Relaxed structures: HfTiN2

Shear strain was applied to HfTiN2 between [110] and [001]. The strain is the decrease of the right angle between them, in hundredths of a radian. Indices refer to the conventional cell of the ordered crystal (P4/mmm). On the cubic axes of the simpler crystal in which Ti and Hf aren't told apart, [001] is of the type <100> and [110] is of the type <100>. Only the atoms relaxed in the strained cells.

HfTiN2 (P4/mmm), relaxed in PBE (VASP):
{"group": "P4/mmm", "cell": {"a": 3.126, "c": 13.212}, "sites": [["Hf", "1a", 0, 0, 0], ["Hf", "2h", 0.5, 0.5, 0.1773], ["N", "1b", 0, 0, 0.5], ["N", "1c", 0.5, 0.5, 0], ["N", "2g", 0, 0, 0.1741], ["N", "2h", 0.5, 0.5, 0.341], ["Ti", "1d", 0.5, 0.5, 0.5], ["Ti", "2g", 0, 0, 0.3455]]}

HfTiN2 (P4/mmm), +1.5% shear strain between [110] and [001], relaxed in PBE (VASP):
{"group": "C2/m", "cell": {"a": 4.421, "b": 4.42, "c": 13.212, "beta": 90.86}, "sites": [["Hf", "2a", 0, 0, 0], ["Hf", "4i", 0.0006, 0.5, 0.1773], ["N", "2b", 0, 0.5, 0], ["N", "2c", 0, 0, 0.5], ["N", "4i", 0.0005, 0, 0.1742], ["N", "4i", 0.0005, 0.5, 0.341], ["Ti", "2d", 0, 0.5, 0.5], ["Ti", "4i", 0.0007, 0, 0.3455]]}

HfTiN2 (P4/mmm), +3% shear strain between [110] and [001], relaxed in PBE (VASP):
{"group": "C2/m", "cell": {"a": 4.421, "b": 4.42, "c": 13.213, "beta": 91.72}, "sites": [["Hf", "2c", 0, 0, 0.5], ["Hf", "4i", 0.0013, 0.5, 0.6773], ["N", "2a", 0, 0, 0], ["N", "2d", 0, 0.5, 0.5], ["N", "4i", 0.0009, 0.5, 0.841], ["N", "4i", 0.0009, 0, 0.6742], ["Ti", "2b", 0, 0.5, 0], ["Ti", "4i", 0.0014, 0, 0.8456]]}

HfTiN2 (P4/mmm), +4.5% shear strain between [110] and [001], relaxed in PBE (VASP):
{"group": "C2/m", "cell": {"a": 4.422, "b": 4.42, "c": 13.215, "beta": 92.58}, "sites": [["Hf", "2c", 0, 0, 0.5], ["Hf", "4i", 0.0019, 0.5, 0.6773], ["N", "2a", 0, 0, 0], ["N", "2d", 0, 0.5, 0.5], ["N", "4i", 0.0014, 0.5, 0.841], ["N", "4i", 0.0015, 0, 0.6742], ["Ti", "2b", 0, 0.5, 0], ["Ti", "4i", 0.0021, 0, 0.8457]]}
